Relaxed structures: CdSn5O6

In a sheet of CdSn5O6, every Sn atom was replaced by Ge or Pb. Each began in the structure of CdSn5O6, and the atoms and the in-plane lattice relaxed within its symmetry.

A sheet of CdSn5O6, relaxed in r2SCAN (VASP):
12
Lattice="4.1357 0 0 0 10.7206 0 0 0 15.336" pbc="T T F"
Sn 0 5.237 6.482
Sn 0 9.057 6.482
Sn 0 1.787 6.603
O 2.068 5.142 7.419
O 2.068 9.152 7.419
O 2.068 1.787 7.619
O 0 7.147 7.676
O 0 0.043 7.891
O 0 3.531 7.891
Cd 2.068 7.147 8.363
Sn 2.068 0.001 8.855
Sn 2.068 3.573 8.855

A sheet of CdSn5O6, relaxed in PBEsol (GPAW):
12
Lattice="4.1547 0 0 0 10.6162 0 0 0 15.336" pbc="T T F"
Sn 0 5.176 6.494
Sn 0 8.979 6.494
Sn 0 1.769 6.607
O 2.077 5.088 7.405
O 2.077 9.067 7.405
O 2.077 1.769 7.588
O 0 7.077 7.697
O 0 0.043 7.917
O 0 3.495 7.917
Cd 2.077 7.077 8.322
Sn 2.077 0.01 8.856
Sn 2.077 3.529 8.856

A sheet of CdSn5O6, relaxed in LDA (SIESTA):
12
Lattice="4.1389 0 0 0 10.6793 0 0 0 15.336" pbc="T T F"
Sn 0 5.198 6.482
Sn 0 9.041 6.482
Sn 0 1.78 6.598
O 2.069 5.126 7.419
O 2.069 9.113 7.419
O 2.069 1.78 7.587
O 0 7.12 7.669
O 0 0.044 7.924
O 0 3.516 7.924
Cd 2.069 7.12 8.29
Sn 2.069 0.015 8.881
Sn 2.069 3.545 8.881

A sheet of CdGe5O6, unstable to distortion according to a learned potential, relaxed in r2SCAN (VASP):
12
Lattice="4.1583 0 0 0 9.3061 0 0 0 15.2292" pbc="T T F"
Ge 0 4.579 6.53
Ge 0 7.829 6.53
Ge 0 1.551 6.707
O 2.079 4.399 7.161
O 2.079 8.009 7.161
O 2.079 1.551 7.551
O 0 6.204 7.782
O 0 0.002 7.896
O 0 3.1 7.896
Cd 2.079 6.204 8.501
Ge 2.079 3.182 8.587
Ge 2.079 9.226 8.587

A sheet of CdGe5O6, unstable to distortion according to a learned potential, relaxed in PBEsol (GPAW):
12
Lattice="4.1533 0 0 0 9.289 0 0 0 15.2292" pbc="T T F"
Ge 0 4.566 6.536
Ge 0 7.819 6.536
Ge 0 1.548 6.709
O 2.077 4.399 7.141
O 2.077 7.986 7.141
O 2.077 1.548 7.515
O 0 6.193 7.815
O 0 3.098 7.924
O 0 9.287 7.924
Cd 2.077 6.193 8.463
Ge 2.077 3.175 8.593
Ge 2.077 9.21 8.593

A sheet of CdGe5O6, unstable to distortion according to a learned potential, relaxed in LDA (SIESTA):
12
Lattice="4.146 0 0 0 9.2819 0 0 0 15.2292" pbc="T T F"
Ge 0 4.559 6.53
Ge 0 7.817 6.53
Ge 0 1.547 6.694
O 2.073 4.391 7.144
O 2.073 7.985 7.144
O 2.073 1.547 7.495
O 0 6.188 7.833
O 0 3.096 7.931
O 0 9.28 7.931
Cd 2.073 6.188 8.434
Ge 2.073 3.162 8.612
Ge 2.073 9.214 8.612

A sheet of CdPb5O6, relaxed in r2SCAN (VASP):
12
Lattice="4.2603 0 0 0 11.498 0 0 0 15.4481" pbc="T T F"
Pb 0 5.569 6.512
Pb 0 9.762 6.512
Pb 0 1.916 6.662
O 2.13 5.565 7.547
O 2.13 9.766 7.547
O 0 7.665 7.585
O 2.13 1.916 7.723
O 0 0.044 7.961
O 0 3.788 7.961
Cd 2.13 7.665 8.154
Pb 2.13 0.011 8.996
Pb 2.13 3.822 8.996

A sheet of CdPb5O6, relaxed in PBEsol (GPAW):
12
Lattice="4.2371 0 0 0 11.4411 0 0 0 15.4481" pbc="T T F"
Pb 0 5.528 6.513
Pb 0 9.727 6.513
Pb 0 1.907 6.684
O 2.119 5.541 7.548
O 0 7.627 7.541
O 2.119 9.714 7.548
O 2.119 1.907 7.738
O 0 0.042 7.979
O 0 3.771 7.979
Cd 2.119 7.627 8.109
Pb 2.119 0.007 9.003
Pb 2.119 3.807 9.003

A sheet of CdPb5O6, relaxed in LDA (SIESTA):
12
Lattice="4.1997 0 0 0 11.5551 0 0 0 15.4481" pbc="T T F"
Pb 0 5.579 6.493
Pb 0 9.828 6.493
Pb 0 1.926 6.689
O 0 7.703 7.484
O 2.1 5.617 7.564
O 2.1 9.79 7.564
O 2.1 1.926 7.771
O 0 0.036 7.978
O 0 3.816 7.978
Cd 2.1 7.703 8.087
Pb 2.1 3.856 9.028
Pb 2.1 11.55 9.028

A sheet of CdPb5O6, held on the lattice of CdSn5O6, relaxed in r2SCAN (VASP):
12
Lattice="4.1364 0 0 0 10.7158 0 0 0 15.336" pbc="T T F"
Pb 0 5.265 6.375
Pb 0 9.023 6.375
Pb 0 1.786 6.549
O 2.068 5.189 7.375
O 2.068 9.098 7.375
O 2.068 1.786 7.65
O 0 7.144 7.757
O 0 3.574 7.91
O 0 10.714 7.91
Cd 2.068 7.144 8.356
Pb 2.068 3.619 8.963
Pb 2.068 10.669 8.963

A sheet of CdPb5O6, held on the lattice of CdSn5O6, relaxed in PBEsol (GPAW):
12
Lattice="4.1546 0 0 0 10.6168 0 0 0 15.336" pbc="T T F"
Pb 0 5.209 6.386
Pb 0 8.946 6.386
Pb 0 1.769 6.566
O 2.077 5.136 7.36
O 2.077 9.019 7.36
O 2.077 1.769 7.637
O 0 7.078 7.764
O 0 3.544 7.933
O 0 10.611 7.933
Cd 2.077 7.078 8.313
Pb 2.077 3.585 8.96
Pb 2.077 10.571 8.96

A sheet of CdPb5O6, held on the lattice of CdSn5O6, relaxed in LDA (SIESTA):
12
Lattice="4.1389 0 0 0 10.6792 0 0 0 15.336" pbc="T T F"
Pb 0 5.188 6.344
Pb 0 9.051 6.344
Pb 0 1.78 6.622
O 2.069 5.151 7.354
O 2.069 9.088 7.354
O 0 7.12 7.62
O 2.069 1.78 7.714
O 0 3.581 7.982
O 0 10.658 7.982
Cd 2.069 7.12 8.201
Pb 2.069 3.632 9.02
Pb 2.069 10.607 9.02
